Relaxed structures: Hf3STe3Se2

In Hf3STe3Se2, every Hf atom was replaced by Zr or Sn. Each began in the structure of Hf3STe3Se2, and the atoms and the lattice relaxed within its symmetry.

Hf3STe3Se2 (P1), relaxed in rVV10 (our DFT code):
9
Lattice="3.3882 1.8316 6.5546 -3.3328 1.8353 6.5244 0.031 -3.9907 6.638" pbc="T T T"
S 0.013 -0.003 1.401
Hf -2.189 -0.072 6.618
Hf 1.216 1.83 6.636
Hf 1.058 -2.077 6.673
Se 0.037 -0.066 8.167
Te -1.065 1.659 11.321
Te -1.003 -2.167 11.383
Se 2.265 -0.227 11.659
Te 0.014 -0.172 15.011

Hf3STe3Se2 (P1), relaxed in BEEF-vdW (VASP):
9
Lattice="3.3757 1.8213 6.9396 -3.3173 1.8252 6.9059 0.0327 -3.9802 7.0303" pbc="T T T"
S 0.01 -0.001 1.38
Hf -2.18 -0.079 7.011
Hf 1.209 1.821 7.009
Hf 1.06 -2.071 7.067
Se 0.038 -0.062 8.537
Te -1.05 1.644 12.096
Te -1.007 -2.17 12.166
Se 2.262 -0.235 12.448
Te 0.021 -0.183 15.789

Hf3STe3Se2 (P1), relaxed in HSE06+D3(BJ) (our DFT code):
9
Lattice="3.2914 1.8016 6.2789 -3.259 1.8072 6.2605 0.021 -3.8709 6.3483" pbc="T T T"
S 0.014 -0.007 1.408
Hf -2.144 -0.053 6.338
Hf 1.025 -2.005 6.381
Hf 1.169 1.801 6.359
Se 0.028 -0.055 7.878
Te -0.998 -2.073 10.849
Te -1.064 1.66 10.801
Se 2.187 -0.184 11.108
Te -0.003 -0.134 14.428

Hf3STe3Se2 (P1), relaxed in LDA (SIESTA):
9
Lattice="3.2679 1.7872 6.3405 -3.228 1.7897 6.3187 0.0221 -3.8392 6.4099" pbc="T T T"
S 0.014 -0.003 1.405
Hf 1.018 -1.993 6.449
Hf -2.129 -0.05 6.403
Hf 1.168 1.786 6.422
Se 0.028 -0.053 7.944
Te -1.047 1.643 10.914
Te -0.987 -2.06 10.965
Se 2.177 -0.184 11.222
Te 0.006 -0.137 14.553

Zr3STe3Se2 (P1), relaxed in BEEF-vdW (VASP):
9
Lattice="3.399 1.8473 6.8968 -3.3378 1.8511 6.8621 0.0341 -3.993 6.9739" pbc="T T T"
S 0.011 -0.007 1.395
Zr 1.067 -2.07 7.022
Zr -2.193 -0.067 6.965
Zr 1.217 1.848 6.972
Se 0.04 -0.049 8.505
Te -1.008 -2.15 12.047
Te -1.055 1.683 11.985
Se 2.279 -0.206 12.333
Te 0.022 -0.16 15.709

Zr3STe3Se2 (P1), relaxed in r2SCAN+D3(BJ) (our DFT code):
9
Lattice="3.373 1.8373 6.5253 -3.3252 1.8421 6.4988 0.0281 -3.9669 6.5998" pbc="T T T"
S 0.014 -0.009 1.392
Zr 1.054 -2.056 6.642
Zr -2.184 -0.064 6.588
Zr 1.204 1.836 6.605
Se 0.035 -0.052 8.115
Te -1.01 -2.13 11.332
Te -1.068 1.679 11.276
Se 2.249 -0.201 11.612
Te 0.009 -0.153 14.934

Zr3STe3Se2 (P1), relaxed in HSE06+D3(BJ) (our DFT code):
9
Lattice="3.2982 1.8112 6.2405 -3.2652 1.8165 6.222 0.0211 -3.8721 6.304" pbc="T T T"
S 0.015 -0.01 1.422
Zr 1.027 -2.003 6.343
Zr -2.148 -0.049 6.298
Zr 1.172 1.81 6.325
Se 0.028 -0.048 7.85
Te -1.067 1.676 10.708
Te -0.998 -2.061 10.753
Se 2.191 -0.17 11.01
Te -0.004 -0.122 14.357

Sn3STe3Se2 (P1), relaxed in LDA (SIESTA):
9
Lattice="3.5505 2.061 5.613 -3.4794 1.996 5.5951 -0.0207 -4.0658 5.6083" pbc="T T T"
S 0.007 -0.008 1.476
Sn 1.014 -2.109 5.644
Sn -2.291 0.039 5.624
Sn 1.335 2.057 5.682
Se 0.032 0.007 7.221
Te -1.09 -2.065 9.446
Te -1.158 1.967 9.457
Se 2.353 0.035 9.679
Te 0 0.041 13.039
